Tetragonal In5As4Sb from first principles

The starting structure is that of InAs (F-43m), with 1/5 of the As replaced by Sb in one ordered arrangement.

How was it computed?
We optimised the atoms and lattice with plane-wave r2SCAN in our DFT code, keeping the symmetry. We then ran the hybrid HSE06 (VASP) on the result.

Computing times, on virtual CPUs of a shared AMD EPYC server
Method | k-points | One run
r2SCAN (our DFT code) | 5×5×5 | 1.9 min on 1 CPU
r2SCAN+rVV10 (our DFT code) | 5×5×5 | 66 s on 1 CPU
MS0 (VASP) | 5×5×5 | not given
r2SCAN0 (VASP) | 3×3×3 | not given
HSE06 (VASP) | 3×3×3 | not given
One run is the wall time to compute the 10-atom cell from scratch, at fixed geometry with those k-points, plus any analysis of its bands, orbitals and charges, which differs between methods.

Spin-orbit coupling is left out of the properties listed below, though the crystal holds Sb. For the thermal conductivity, force constants were fitted to randomly displaced supercells, with k-meshes of their own, for the phonons' Boltzmann equation with three-phonon, four-phonon and isotope scattering. The crystal is perfect, ordered and at its 0 K volume, and conduction and scattering by electrons are left out. With r2SCAN or PBEsol, half of about 90 measured crystals came within a fifth and nine in ten within a factor of 2, not counting the softest and most anharmonic, for which no value is given. Where a gap was too narrow for Born charges, long-range dipole forces are left out, which in tests changed a value by up to about 10%. A random alloy can conduct several times less than an ordered one, and tens of times less if its masses differ widely. A learned potential lacks long-range dipole forces, and is typically 10 to 25% from DFT.

Where are the atoms?
data_In5As4Sb
_symmetry_space_group_name_H-M 'I-4'
_symmetry_Int_Tables_number 82
_cell_length_a 9.795
_cell_length_b 9.795
_cell_length_c 6.199
_cell_angle_alpha 90
_cell_angle_beta 90
_cell_angle_gamma 90
loop_
_atom_site_label
_atom_site_fract_x
_atom_site_fract_y
_atom_site_fract_z
As1 0.1963 0.0999 0.2494
In1 0.7078 0.1046 0.015
In2 0 0 0.5
Sb1 0 0.5 0.25

What does the calculation predict?
Method | Band gap (eV) | Formation energy (eV/atom) | Volume per atom (Å³) | Mean lattice thermal conductivity at 300 K (W/(m K))
r2SCAN | 0.04 | −0.354 | 29.74 | 14.8
HSE06 | 0.31 | n/a | n/a | n/a

The r2SCAN gap is so narrow that the bands may be crossed or inverted. r2SCAN0 typically makes a semiconductor's gap 0.7 eV too wide. The hybrid r2SCAN0 in the program VASP disagrees on the band gap, giving 1.07 eV. PBEsol in our DFT code disagrees on the formation energy, giving −0.165 eV/atom.

What has been measured?
The measured band gap is 0.22 eV at 5 K (Jiang et al., 2023; on samples of about this composition whose sites are disordered), while HSE06 gives 0.31 eV.

What is known of its stability?
At 0 K, r2SCAN finds no imaginary vibration at the zone centre.